Relaxed structures: Mn2AlB2

In Mn2AlB2, every Mn atom was replaced by Cr or Fe. Each began in the structure of Mn2AlB2, and the atoms and the lattice relaxed within its symmetry.

Cr2AlB2 (Cmmm), relaxed in PBEsol (VASP):
{"group": "Cmmm", "cell": {"a": 2.902, "b": 10.979, "c": 2.901}, "sites": [["Al", "2a", 0, 0, 0], ["B", "4i", 0, 0.2054, 0], ["Cr", "4j", 0, 0.3519, 0.5]]}
